Relaxed structures: Hf4NbC4

In Hf4NbC4, one Nb atom in 4 was replaced by V or Mo. All runs used one cell of 36 atoms, in which the atoms and the lattice relaxed.

Hf4NbC4 (I4/m), relaxed in r2SCAN+rVV10:
{"group": "I4/m", "cell": {"a": 7.245, "c": 4.614}, "sites": [["C", "8h", 0.096, 0.2952, 0], ["Hf", "8h", 0.1085, 0.309, 0.5], ["Nb", "2a", 0, 0, 0]]}

Hf4NbC4 (I4/m), relaxed in HSE06:
{"group": "I4/m", "cell": {"a": 7.255, "c": 4.621}, "sites": [["C", "8h", 0.0956, 0.2938, 0], ["Hf", "8h", 0.109, 0.3099, 0.5], ["Nb", "2a", 0, 0, 0]]}

V substituting for Nb in Hf4NbC4 (I4/m), 1 in 4, spin-polarized, relaxed in r2SCAN:
{"group": "I4/m", "cell": {"a": 10.227, "c": 9.274}, "sites": [["C", "8h", 0.0983, 0.8063, 0], ["C", "8h", 0.0991, 0.8046, 0.5], ["C", "16i", 0.0997, 0.3038, 0.2495], ["Hf", "8h", 0.1, 0.2902, 0], ["Hf", "8h", 0.1004, 0.2916, 0.5], ["Hf", "16i", 0.1, 0.7922, 0.2491], ["Nb", "2b", 0, 0, 0.5], ["Nb", "4d", 0, 0.5, 0.25], ["V", "2a", 0, 0, 0]]}

V substituting for Nb in Hf4NbC4 (I4/m), 1 in 4, spin-polarized, relaxed in PBEsol:
{"group": "I4/m", "cell": {"a": 10.149, "c": 9.194}, "sites": [["C", "8h", 0.0972, 0.809, 0], ["C", "8h", 0.0993, 0.804, 0.5], ["C", "16i", 0.1, 0.3041, 0.2499], ["Hf", "8h", 0.0997, 0.2905, 0], ["Hf", "8h", 0.1008, 0.2925, 0.5], ["Hf", "16i", 0.0999, 0.7931, 0.25], ["Nb", "2b", 0, 0, 0.5], ["Nb", "4d", 0, 0.5, 0.25], ["V", "2a", 0, 0, 0]]}

V substituting for Nb in Hf4NbC4 (I4/m), 1 in 4, spin-polarized, relaxed in r2SCAN+rVV10:
{"group": "I4/m", "cell": {"a": 10.201, "c": 9.252}, "sites": [["C", "8h", 0.0983, 0.8065, 0], ["C", "8h", 0.0992, 0.8044, 0.5], ["C", "16i", 0.0999, 0.3038, 0.2496], ["Hf", "8h", 0.0999, 0.2906, 0], ["Hf", "8h", 0.1005, 0.292, 0.5], ["Hf", "16i", 0.0999, 0.7927, 0.2492], ["Nb", "2b", 0, 0, 0.5], ["Nb", "4d", 0, 0.5, 0.25], ["V", "2a", 0, 0, 0]]}

Mo substituting for Nb in Hf4NbC4 (I4/m), 1 in 4, relaxed in r2SCAN:
{"group": "I4/m", "cell": {"a": 10.226, "c": 9.272}, "sites": [["C", "8h", 0.0989, 0.8054, 0], ["C", "8h", 0.0991, 0.8046, 0.5], ["C", "16i", 0.1, 0.3043, 0.2496], ["Hf", "8h", 0.1, 0.29, 0], ["Hf", "8h", 0.101, 0.2918, 0.5], ["Hf", "16i", 0.0997, 0.7925, 0.2498], ["Mo", "2a", 0, 0, 0], ["Nb", "2b", 0, 0, 0.5], ["Nb", "4d", 0, 0.5, 0.25]]}

Mo substituting for Nb in Hf4NbC4 (I4/m), 1 in 4, relaxed in PBEsol:
{"group": "I4/m", "cell": {"a": 10.153, "c": 9.2}, "sites": [["C", "8h", 0.0987, 0.8059, 0], ["C", "8h", 0.0992, 0.8044, 0.5], ["C", "16i", 0.1001, 0.3044, 0.2496], ["Hf", "8h", 0.1, 0.2911, 0], ["Hf", "8h", 0.101, 0.2927, 0.5], ["Hf", "16i", 0.0996, 0.7933, 0.25], ["Mo", "2a", 0, 0, 0], ["Nb", "2b", 0, 0, 0.5], ["Nb", "4d", 0, 0.5, 0.25]]}

Mo substituting for Nb in Hf4NbC4 (I4/m), 1 in 4, relaxed in r2SCAN+rVV10:
{"group": "I4/m", "cell": {"a": 10.201, "c": 9.25}, "sites": [["C", "8h", 0.0989, 0.8054, 0], ["C", "8h", 0.0992, 0.8045, 0.5], ["C", "16i", 0.1001, 0.3043, 0.2496], ["Hf", "8h", 0.1001, 0.2904, 0], ["Hf", "8h", 0.1009, 0.2922, 0.5], ["Hf", "16i", 0.0996, 0.7929, 0.2498], ["Mo", "2a", 0, 0, 0], ["Nb", "2b", 0, 0, 0.5], ["Nb", "4d", 0, 0.5, 0.25]]}

Mo substituting for Nb in Hf4NbC4 (I4/m), 1 in 4, relaxed in HSE06:
{"group": "I4/m", "cell": {"a": 10.205, "c": 9.281}, "sites": [["C", "8h", 0.0985, 0.8061, 0], ["C", "8h", 0.0985, 0.8056, 0.5], ["C", "16i", 0.0996, 0.3052, 0.2495], ["Hf", "8h", 0.1001, 0.2897, 0], ["Hf", "8h", 0.1012, 0.2917, 0.5], ["Hf", "16i", 0.0997, 0.7924, 0.2496], ["Mo", "2a", 0, 0, 0], ["Nb", "2b", 0, 0, 0.5], ["Nb", "4d", 0, 0.5, 0.25]]}
